Relaxed structures: Pt3NiSi4

Biaxial strain was applied to Pt3NiSi4 in the (010) plane. Positive strain is tensile. Indices refer to the conventional cell of the ordered crystal (Pm). The atoms and the rest of the lattice relaxed, so that the only stress is the imposed one.

Pt3NiSi4 (Pm), -2% biaxial strain in the (010) plane, relaxed in PBE (VASP):
{"group": "Pm", "cell": {"a": 5.39, "b": 3.647, "c": 5.829, "beta": 90.21}, "sites": [["Ni", "1b", 0.4977, 0.5, 0.696], ["Pt", "1a", 0.5016, 0, 0.3185], ["Pt", "1a", 0.9988, 0, 0.1908], ["Pt", "1b", 0.9966, 0.5, 0.8029], ["Si", "1a", 0.188, 0, 0.5975], ["Si", "1a", 0.6663, 0, 0.9003], ["Si", "1b", 0.3356, 0.5, 0.0753], ["Si", "1b", 0.8153, 0.5, 0.4186]]}

Pt3NiSi4 (Pm), -1% biaxial strain in the (010) plane, relaxed in PBE (VASP):
{"group": "Pm", "cell": {"a": 5.445, "b": 3.608, "c": 5.888, "beta": 90.21}, "sites": [["Ni", "1b", 0.4985, 0.5, 0.6966], ["Pt", "1a", 0.5008, 0, 0.3181], ["Pt", "1a", 0.9979, 0, 0.1915], ["Pt", "1b", 0.9976, 0.5, 0.8022], ["Si", "1a", 0.1888, 0, 0.5944], ["Si", "1a", 0.6675, 0, 0.9034], ["Si", "1b", 0.3346, 0.5, 0.0725], ["Si", "1b", 0.8143, 0.5, 0.4214]]}

Pt3NiSi4 (Pm), +1% biaxial strain in the (010) plane, relaxed in PBE (VASP):
{"group": "Pm", "cell": {"a": 5.555, "b": 3.528, "c": 6.007, "beta": 90.21}, "sites": [["Ni", "1b", 0.5003, 0.5, 0.6983], ["Pt", "1a", 0.499, 0, 0.3172], ["Pt", "1a", 0.996, 0, 0.1931], ["Pt", "1b", 0.9996, 0.5, 0.8004], ["Si", "1a", 0.1901, 0, 0.5881], ["Si", "1a", 0.6703, 0, 0.909], ["Si", "1b", 0.3321, 0.5, 0.0677], ["Si", "1b", 0.8126, 0.5, 0.4262]]}

Pt3NiSi4 (Pm), +2% biaxial strain in the (010) plane, relaxed in PBE (VASP):
{"group": "Pm", "cell": {"a": 5.61, "b": 3.486, "c": 6.067, "beta": 90.21}, "sites": [["Ni", "1b", 0.5009, 0.5, 0.699], ["Pt", "1a", 0.4982, 0, 0.3168], ["Pt", "1a", 0.9952, 0, 0.1942], ["Pt", "1b", 0.0006, 0.5, 0.7994], ["Si", "1a", 0.1908, 0, 0.585], ["Si", "1a", 0.6716, 0, 0.9116], ["Si", "1b", 0.331, 0.5, 0.0654], ["Si", "1b", 0.8115, 0.5, 0.4285]]}

Pt3NiSi4 (Pm), +2% biaxial strain in the (010) plane, other dimensions held, relaxed in PBE (VASP):
{"group": "Pm", "cell": {"a": 5.61, "b": 3.569, "c": 6.067, "beta": 90.21}, "sites": [["Ni", "1b", 0.5035, 0.5, 0.7008], ["Pt", "1a", 0.496, 0, 0.3161], ["Pt", "1a", 0.993, 0, 0.1939], ["Pt", "1b", 0.0028, 0.5, 0.7983], ["Si", "1a", 0.1905, 0, 0.5877], ["Si", "1a", 0.6732, 0, 0.9092], ["Si", "1b", 0.3304, 0.5, 0.0686], ["Si", "1b", 0.8106, 0.5, 0.4254]]}
